Crystal record: Eu2OsGa6Al2 (P4/mmm)

The starting structure is that of Sm2CoGa8 (P4/mmm), with Sm replaced by Eu, the Ga on one of its sites replaced by Al, and Co replaced by Os.

Method
VASP relaxed the atoms and the lattice in PBE+U, with PBE PAW potentials (Al, Ga_d, Eu, Os), a 520 eV cutoff, Gaussian smearing of 0.1 eV, U = 6 eV on Eu f and 4×4×3 k-points along the computed cell's own vectors. The spins are collinear and spin–orbit coupling is left out, so no moment has an orbital part. An atom's moment is the part within a sphere round it, so the atoms' moments needn't add up to the cell's. In a test, a search of spin orders like the one below ended with antiparallel spins for three in four known antiferromagnets, and with parallel ones for seven in eight ferromagnets.

Computing times, on virtual CPUs of a shared Intel Xeon server
Method | k-points | Work | Runs | Total CPU time
PBE+U (VASP) | 4×4×3 | 1 cell of 22 atoms, relaxed | 11 | 30 h
A total includes any relaxation, mostly from another method's geometry, and further runs for band edges, spin states, other properties or references, whose cells and meshes can differ.

The PBE+U formation energy is against the pure elements, each relaxed by the same method, and has no fitted corrections. In a test on known compounds, such values lay typically 0.05 eV per atom from measured enthalpies, and over 0.18 in one case of ten. It doesn't show whether the crystal is stable against other compounds.

Structure
The crystal is tetragonal (P4/mmm). Its 22-atom cell in POSCAR format:
Eu2OsGa6Al2
1.0
-4.4213 -4.4213 0
-4.4213 4.4213 0
0 0 -11.346
Al Ga Eu Os
4 12 4 2
Direct
0.5 0 0.3091
0.5 0 0.6909
0 0.5 0.3091
0 0.5 0.6909
0.75 0.75 0.1185
0.75 0.25 0.1185
0.75 0.75 0.8815
0.75 0.25 0.8815
0.75 0.75 0.5
0.75 0.25 0.5
0.25 0.25 0.1185
0.25 0.75 0.1185
0.25 0.25 0.8815
0.25 0.75 0.8815
0.25 0.25 0.5
0.25 0.75 0.5
0 0 0.3058
0 0 0.6942
0.5 0.5 0.3058
0.5 0.5 0.6942
0 0 0
0.5 0.5 0

Spin moments in μB, in the same order of atoms:
PBE+U: 0.00 0.00 0.00 0.00 0.00 0.00 0.00 0.00 0.00 0.00 0.00 0.00 0.00 0.00 0.00 0.00 6.67 −6.67 −6.67 6.67 0.00 0.00

Results
Net spin moment of the 22-atom cell: PBE+U gives 0.00 μB
Formation energy: PBE+U gives −0.229 eV/atom
Volume: PBE+U gives 20.16 Å³ per atom

In PBE+U the state given has antiparallel spins that cancel, and no gap or one of under 0.1 eV. Its spins started with sizes of 7 μB on Eu. The cell was doubled to hold this order. The crystal was first relaxed from a start with parallel spins, and two other patterns of signs were then tried at that geometry. The lower lay 9 meV per atom of Eu below the first state, so it was relaxed in its turn and is the one given. The first had parallel spins, with a net moment of 28.13 μB for this cell. So small a difference leaves the true order open. The relaxation kept the symmetry of the atoms and their starting spins. Any distortions of under 0.02 Å were then averaged out.